Relaxed structures: Ca2P2O7

In Ca2P2O7, every Ca atom was replaced by Mg, Co or Zn. Each began in the structure of Ca2P2O7, and the atoms and the lattice relaxed within its symmetry.

Ca2P2O7 (C2/m), relaxed in optB88-vdW+U (VASP):
{"group": "C2/m", "cell": {"a": 6.9, "b": 9.134, "c": 4.672, "beta": 100.8}, "sites": [["Ca", "4g", 0, 0.3076, 0], ["O", "2c", 0, 0, 0.5], ["O", "4i", 0.1393, 0.5, 0.2968], ["O", "8j", 0.2273, 0.1398, 0.2361], ["P", "4i", 0.215, 0, 0.4138]]}

Ca2P2O7 (C2/m), relaxed in r2SCAN+rVV10 (our DFT code):
{"group": "C2/m", "cell": {"a": 6.857, "b": 9.087, "c": 4.639, "beta": 100.77}, "sites": [["Ca", "4g", 0, 0.3076, 0], ["O", "2c", 0, 0, 0.5], ["O", "4i", 0.1395, 0.5, 0.297], ["O", "8j", 0.2273, 0.1394, 0.2358], ["P", "4i", 0.2148, 0, 0.4137]]}

Ca2P2O7 (C2/m), relaxed in SCAN+rVV10 (VASP):
{"group": "C2/m", "cell": {"a": 6.851, "b": 9.085, "c": 4.643, "beta": 100.59}, "sites": [["Ca", "4g", 0, 0.3074, 0], ["O", "2c", 0, 0, 0.5], ["O", "4i", 0.1407, 0.5, 0.2977], ["O", "8j", 0.2272, 0.139, 0.2372], ["P", "4i", 0.2145, 0, 0.4144]]}

Ca2P2O7 (C2/m), relaxed in HISS (our DFT code):
{"group": "C2/m", "cell": {"a": 6.844, "b": 9.123, "c": 4.659, "beta": 100.86}, "sites": [["Ca", "4g", 0, 0.3092, 0], ["O", "2c", 0, 0, 0.5], ["O", "4i", 0.1412, 0.5, 0.3016], ["O", "8j", 0.2249, 0.1377, 0.2361], ["P", "4i", 0.2128, 0, 0.4126]]}

Ca2P2O7 (C2/m), relaxed in LDA (CP2K):
{"group": "C2/m", "cell": {"a": 6.824, "b": 9.036, "c": 4.59, "beta": 100.77}, "sites": [["Ca", "4g", 0, 0.3067, 0], ["O", "2c", 0, 0, 0.5], ["O", "4i", 0.1373, 0.5, 0.2937], ["O", "8j", 0.2288, 0.1405, 0.2344], ["P", "4i", 0.2164, 0, 0.4136]]}

Mg2P2O7 (C2/m), relaxed in r2SCAN (our DFT code):
{"group": "C2/m", "cell": {"a": 6.462, "b": 8.288, "c": 4.507, "beta": 103.66}, "sites": [["Mg", "4g", 0, 0.3121, 0], ["O", "2c", 0, 0, 0.5], ["O", "4i", 0.1189, 0.5, 0.2869], ["O", "8j", 0.2265, 0.1524, 0.2204], ["P", "4i", 0.2199, 0, 0.4066]]}

Mg2P2O7 (C2/m), relaxed in optB88-vdW+U (VASP):
{"group": "C2/m", "cell": {"a": 6.482, "b": 8.31, "c": 4.525, "beta": 103.65}, "sites": [["Mg", "4g", 0, 0.3118, 0], ["O", "2c", 0, 0, 0.5], ["O", "4i", 0.1181, 0.5, 0.2858], ["O", "8j", 0.2269, 0.1531, 0.2201], ["P", "4i", 0.2204, 0, 0.4066]]}

Mg2P2O7 (C2/m), relaxed in r2SCAN+rVV10 (our DFT code):
{"group": "C2/m", "cell": {"a": 6.442, "b": 8.26, "c": 4.495, "beta": 103.56}, "sites": [["Mg", "4g", 0, 0.3118, 0], ["O", "2c", 0, 0, 0.5], ["O", "4i", 0.1183, 0.5, 0.286], ["O", "8j", 0.2273, 0.1529, 0.2204], ["P", "4i", 0.2206, 0, 0.4068]]}

Mg2P2O7 (C2/m), relaxed in SCAN+rVV10 (VASP):
{"group": "C2/m", "cell": {"a": 6.41, "b": 8.226, "c": 4.483, "beta": 103.53}, "sites": [["Mg", "4g", 0, 0.312, 0], ["O", "2c", 0, 0, 0.5], ["O", "4i", 0.1181, 0.5, 0.2861], ["O", "8j", 0.2272, 0.1531, 0.2201], ["P", "4i", 0.2206, 0, 0.4068]]}

Mg2P2O7 (C2/m), relaxed in HISS (our DFT code):
{"group": "C2/m", "cell": {"a": 6.432, "b": 8.267, "c": 4.498, "beta": 103.66}, "sites": [["Mg", "4g", 0, 0.3125, 0], ["O", "2c", 0, 0, 0.5], ["O", "4i", 0.1194, 0.5, 0.2888], ["O", "8j", 0.2255, 0.1515, 0.2208], ["P", "4i", 0.2192, 0, 0.4065]]}

Mg2P2O7 (C2/m), relaxed in LDA (CP2K):
{"group": "C2/m", "cell": {"a": 6.438, "b": 8.278, "c": 4.46, "beta": 103.25}, "sites": [["Mg", "4g", 0, 0.3108, 0], ["O", "2c", 0, 0, 0.5], ["O", "4i", 0.1179, 0.5, 0.2838], ["O", "8j", 0.2291, 0.1532, 0.2202], ["P", "4i", 0.222, 0, 0.4068]]}

Co2P2O7 (C2/m), spin-polarized, relaxed in optB88-vdW+U (VASP):
{"group": "C2/m", "cell": {"a": 6.547, "b": 8.39, "c": 4.496, "beta": 103.14}, "sites": [["Co", "4g", 0, 0.3131, 0], ["O", "2c", 0, 0, 0.5], ["O", "4i", 0.1216, 0.5, 0.2877], ["O", "8j", 0.226, 0.1525, 0.2201], ["P", "4i", 0.2174, 0, 0.4049]]}

Co2P2O7 (C2/m), spin-polarized, relaxed in r2SCAN+rVV10 (our DFT code):
{"group": "C2/m", "cell": {"a": 6.5, "b": 8.317, "c": 4.458, "beta": 102.87}, "sites": [["Co", "4g", 0, 0.3143, 0], ["O", "2c", 0, 0, 0.5], ["O", "4i", 0.1222, 0.5, 0.2886], ["O", "8j", 0.2265, 0.1528, 0.219], ["P", "4i", 0.2173, 0, 0.404]]}

Co2P2O7 (C2/m), spin-polarized, relaxed in SCAN+rVV10 (VASP):
{"group": "C2/m", "cell": {"a": 6.492, "b": 8.294, "c": 4.451, "beta": 103.02}, "sites": [["Co", "4g", 0, 0.3131, 0], ["O", "2c", 0, 0, 0.5], ["O", "4i", 0.1226, 0.5, 0.2885], ["O", "8j", 0.2254, 0.1526, 0.2193], ["P", "4i", 0.2166, 0, 0.4047]]}

Co2P2O7 (C2/m), spin-polarized, relaxed in HISS (our DFT code):
{"group": "C2/m", "cell": {"a": 6.5, "b": 8.364, "c": 4.476, "beta": 103.29}, "sites": [["Co", "4g", 0, 0.3144, 0], ["O", "2c", 0, 0, 0.5], ["O", "4i", 0.1232, 0.5, 0.2913], ["O", "8j", 0.2238, 0.1503, 0.22], ["P", "4i", 0.2157, 0, 0.4043]]}

Zn2P2O7 (C2/m), unstable to distortion according to a learned potential, relaxed in HSE06 (our DFT code):
{"group": "C2/m", "cell": {"a": 6.585, "b": 8.301, "c": 4.529, "beta": 105.07}, "sites": [["O", "2c", 0, 0, 0.5], ["O", "4i", 0.119, 0.5, 0.288], ["O", "8j", 0.2205, 0.1519, 0.2227], ["P", "4i", 0.2143, 0, 0.407], ["Zn", "4g", 0, 0.3099, 0]]}

Zn2P2O7 (C2/m), unstable to distortion according to a learned potential, relaxed in optB88-vdW+U (VASP):
{"group": "C2/m", "cell": {"a": 6.552, "b": 8.143, "c": 4.523, "beta": 105.98}, "sites": [["O", "2c", 0, 0, 0.5], ["O", "4i", 0.1135, 0.5, 0.2829], ["O", "8j", 0.22, 0.1562, 0.2197], ["P", "4i", 0.2153, 0, 0.4059], ["Zn", "4g", 0, 0.3107, 0]]}

Zn2P2O7 (C2/m), unstable to distortion according to a learned potential, relaxed in r2SCAN+rVV10 (our DFT code):
{"group": "C2/m", "cell": {"a": 6.535, "b": 8.235, "c": 4.496, "beta": 104.6}, "sites": [["O", "2c", 0, 0, 0.5], ["O", "4i", 0.1175, 0.5, 0.2854], ["O", "8j", 0.224, 0.1536, 0.222], ["P", "4i", 0.2168, 0, 0.4074], ["Zn", "4g", 0, 0.3089, 0]]}

Zn2P2O7 (C2/m), unstable to distortion according to a learned potential, relaxed in SCAN+rVV10 (VASP):
{"group": "C2/m", "cell": {"a": 6.524, "b": 8.226, "c": 4.486, "beta": 104.54}, "sites": [["O", "2c", 0, 0, 0.5], ["O", "4i", 0.1179, 0.5, 0.2858], ["O", "8j", 0.2236, 0.1533, 0.2224], ["P", "4i", 0.2165, 0, 0.4078], ["Zn", "4g", 0, 0.3087, 0]]}

Zn2P2O7 (C2/m), unstable to distortion according to a learned potential, relaxed in HISS (our DFT code):
{"group": "C2/m", "cell": {"a": 6.538, "b": 8.249, "c": 4.514, "beta": 105.01}, "sites": [["O", "2c", 0, 0, 0.5], ["O", "4i", 0.1187, 0.5, 0.2885], ["O", "8j", 0.2206, 0.1518, 0.2228], ["P", "4i", 0.2147, 0, 0.4072], ["Zn", "4g", 0, 0.31, 0]]}

Zn2P2O7 (C2/m), unstable to distortion according to a learned potential, relaxed in LDA (CP2K):
{"group": "C2/m", "cell": {"a": 6.499, "b": 8.19, "c": 4.464, "beta": 104.51}, "sites": [["O", "2c", 0, 0, 0.5], ["O", "4i", 0.1154, 0.5, 0.2835], ["O", "8j", 0.2253, 0.1548, 0.221], ["P", "4i", 0.2184, 0, 0.407], ["Zn", "4g", 0, 0.308, 0]]}
